Relaxed structures: NbVN2

In NbVN2, one V atom in 8 was replaced by Cr, Ni or Ta. All runs used one cell of 32 atoms, in which the atoms and the lattice relaxed.

NbVN2 (Pmm2), relaxed in PBE:
{"group": "Pmm2", "cell": {"a": 2.776, "b": 2.868, "c": 4.939}, "sites": [["N", "1a", 0, 0, 0.3225], ["N", "1b", 0, 0.5, 0.8451], ["Nb", "1c", 0.5, 0, 0.6653], ["V", "1d", 0.5, 0.5, 0.1671]]}

Cr substituting for V in NbVN2 (Pmm2), 1 in 8, relaxed in PBE (doubtful):
{"group": "Fmm2", "cell": {"a": 11.088, "b": 11.46, "c": 9.869}, "sites": [["Cr", "4a", 0, 0, 0.333], ["N", "8d", 0.1241, 0, 0.1731], ["N", "8d", 0.1251, 0, 0.6726], ["N", "16e", 0.1241, 0.1248, 0.4111], ["N", "16e", 0.1246, 0.2496, 0.6723], ["N", "16e", 0.125, 0.1251, 0.9115], ["Nb", "8c", 0, 0.1248, 0.5819], ["Nb", "8c", 0, 0.1249, 0.0829], ["Nb", "16e", 0.2499, 0.125, 0.0828], ["V", "4a", 0, 0, 0.8338], ["V", "8b", 0.25, 0.25, 0.3332], ["V", "8c", 0, 0.2496, 0.3338], ["V", "8d", 0.2498, 0, 0.3335]]}

Ni substituting for V in NbVN2 (Pmm2), 1 in 8, relaxed in PBE:
{"group": "Fmm2", "cell": {"a": 11.096, "b": 11.516, "c": 9.886}, "sites": [["N", "8d", 0.1246, 0, 0.6718], ["N", "8d", 0.1291, 0, 0.1636], ["N", "16e", 0.1234, 0.2499, 0.6728], ["N", "16e", 0.1242, 0.124, 0.9114], ["N", "16e", 0.1305, 0.1334, 0.4144], ["Nb", "8c", 0, 0.1236, 0.0836], ["Nb", "8c", 0, 0.126, 0.5801], ["Nb", "16e", 0.2498, 0.1253, 0.5825], ["Ni", "4a", 0, 0, 0.3353], ["V", "4a", 0, 0, 0.8333], ["V", "8b", 0.25, 0.25, 0.3359], ["V", "8c", 0, 0.2496, 0.8355], ["V", "8d", 0.2454, 0, 0.3331]]}

Ta substituting for V in NbVN2 (Pmm2), 1 in 8, relaxed in PBE:
{"group": "Fmm2", "cell": {"a": 11.158, "b": 11.519, "c": 9.938}, "sites": [["N", "8d", 0.1249, 0, 0.6726], ["N", "8d", 0.1269, 0, 0.1699], ["N", "16e", 0.125, 0.1251, 0.9111], ["N", "16e", 0.1255, 0.2498, 0.1724], ["N", "16e", 0.127, 0.1266, 0.4126], ["Nb", "8c", 0, 0.1257, 0.5855], ["Nb", "8c", 0, 0.126, 0.0805], ["Nb", "16e", 0.2499, 0.1252, 0.5826], ["Ta", "4a", 0, 0, 0.3343], ["V", "4a", 0, 0, 0.8334], ["V", "8b", 0.25, 0.25, 0.3337], ["V", "8c", 0, 0.2484, 0.8329], ["V", "8d", 0.2472, 0, 0.8336]]}

Ta substituting for V in NbVN2 (Pmm2), 1 in 8, relaxed in r2SCAN:
{"group": "Fmm2", "cell": {"a": 11.123, "b": 11.48, "c": 9.9}, "sites": [["N", "8d", 0.1249, 0, 0.6725], ["N", "8d", 0.1268, 0, 0.17], ["N", "16e", 0.125, 0.1251, 0.9111], ["N", "16e", 0.1255, 0.2499, 0.1723], ["N", "16e", 0.127, 0.1264, 0.4126], ["Nb", "8c", 0, 0.1256, 0.5855], ["Nb", "8c", 0, 0.1261, 0.0804], ["Nb", "16e", 0.2499, 0.1252, 0.5825], ["Ta", "4a", 0, 0, 0.3343], ["V", "4a", 0, 0, 0.8336], ["V", "8b", 0.25, 0.25, 0.3338], ["V", "8c", 0, 0.2485, 0.8329], ["V", "8d", 0.2471, 0, 0.8337]]}
